Computed properties of W2NbB2 (P4/mbm)

This crystal was modelled from W2MoB2 (P4/mbm) by replacing Mo by Nb.

Our DFT code relaxed the cell in r2SCAN, with our DFT code's soft PAW datasets, plane waves to 500 eV, Gaussian smearing of 0.1 eV. A copy was also relaxed with the hybrid HSE06 (our DFT code).

Computing times, on virtual CPUs of a shared AMD EPYC server
Method | k-points | One run
r2SCAN (our DFT code) | 6×6×11 | 46 s on 1 CPU
LAK (VASP) | 6×6×11 | not given
MS1 (VASP) | 6×6×11 | not given
HSE06 (our DFT code) | 6×6×10 | 49 s on 6 CPUs
One run is the wall time to compute the 10-atom cell from scratch, at fixed geometry with those k-points, plus any analysis of its bands, orbitals and charges, which differs between methods.

The resistivity is only the part that phonons cause in a perfect, ordered crystal, by the Boltzmann equation with harmonic phonons and no thermal expansion. In tests, half of 74 compounds measured 1.1 to 2 times r2SCAN's value, or 1.2 to 2.1 times PBEsol's, in part from their defects. A quarter measured more, carbides often several times as much, and a few about a third less than was computed. Spin-orbit coupling is left out, and can matter with W: in tests with Ta, W, Re, Ir and Pt, leaving it out put the resistivity 4 to 36% low. The mean over directions is the inverse of the mean conductivity, and is near a polycrystal's value. HSE06 tends to make a metal's bands too wide and its moments too large, so a GGA is often nearer to measurement.

The crystal is tetragonal (P4/mbm). Its primitive cell in JSON:
{"lattice_angstrom": [[6.1027, 0.0, 0.0], [0.0, 6.1027, 0.0], [0.0, 0.0, 3.1807]], "species": ["B", "B", "B", "B", "Nb", "Nb", "W", "W", "W", "W"], "fractional": [[0.3881, 0.8881, 0.5], [0.6119, 0.1119, 0.5], [0.1119, 0.3881, 0.5], [0.8881, 0.6119, 0.5], [0.0, 0.0, 0.5], [0.5, 0.5, 0.5], [0.1724, 0.6724, 0.0], [0.8276, 0.3276, 0.0], [0.3276, 0.1724, 0.0], [0.6724, 0.8276, 0.0]]}

Formation energy (eV/atom): r2SCAN gives −0.372, HSE06 gives −0.406
Volume per atom (Å³): r2SCAN gives 11.85, HSE06 gives 11.74
Resistivity from phonons at 300 K (mean over directions), in μΩ cm: r2SCAN gives 29.5

It has no band gap in r2SCAN, and the states at the Fermi level are mainly W d and Nb d. It has none in HSE06 either.

At 0 K, r2SCAN finds no imaginary vibration in a supercell of 160 atoms.